Relaxed structures: V2Au3Zn

In V2Au3Zn, every Au atom was replaced by Ni or Ir. Each began in the structure of V2Au3Zn, and the atoms and the lattice relaxed within its symmetry.

V2Au3Zn (P4/mmm), spin-polarized, relaxed in r2SCAN (VASP):
{"group": "P4/mmm", "cell": {"a": 2.879, "c": 11.55}, "sites": [["Au", "1c", 0.5, 0.5, 0], ["Au", "2h", 0.5, 0.5, 0.3395], ["V", "2g", 0, 0, 0.1722], ["Zn", "1b", 0, 0, 0.5]]}

V2Au3Zn (P4/mmm), spin-polarized, relaxed in PBEsol (VASP):
{"group": "P4/mmm", "cell": {"a": 2.82, "c": 11.48}, "sites": [["Au", "1c", 0.5, 0.5, 0], ["Au", "2h", 0.5, 0.5, 0.3338], ["V", "2g", 0, 0, 0.1687], ["Zn", "1b", 0, 0, 0.5]]}

V2Ni3Zn (P4/mmm), relaxed in PBEsol (VASP):
{"group": "P4/mmm", "cell": {"a": 2.537, "c": 10.685}, "sites": [["Ni", "1c", 0.5, 0.5, 0], ["Ni", "2h", 0.5, 0.5, 0.3344], ["V", "2g", 0, 0, 0.1694], ["Zn", "1b", 0, 0, 0.5]]}

V2Ir3Zn (P4/mmm), held on the lattice of V2Au3Zn, relaxed in r2SCAN (VASP):
{"group": "P4/mmm", "cell": {"a": 2.879, "c": 11.55}, "sites": [["Ir", "1c", 0.5, 0.5, 0], ["Ir", "2h", 0.5, 0.5, 0.3079], ["V", "2g", 0, 0, 0.1659], ["Zn", "1b", 0, 0, 0.5]]}

V2Ir3Zn (P4/mmm), held on the lattice of V2Au3Zn, relaxed in PBEsol (VASP):
{"group": "P4/mmm", "cell": {"a": 2.82, "c": 11.48}, "sites": [["Ir", "1c", 0.5, 0.5, 0], ["Ir", "2h", 0.5, 0.5, 0.3141], ["V", "2g", 0, 0, 0.1665], ["Zn", "1b", 0, 0, 0.5]]}
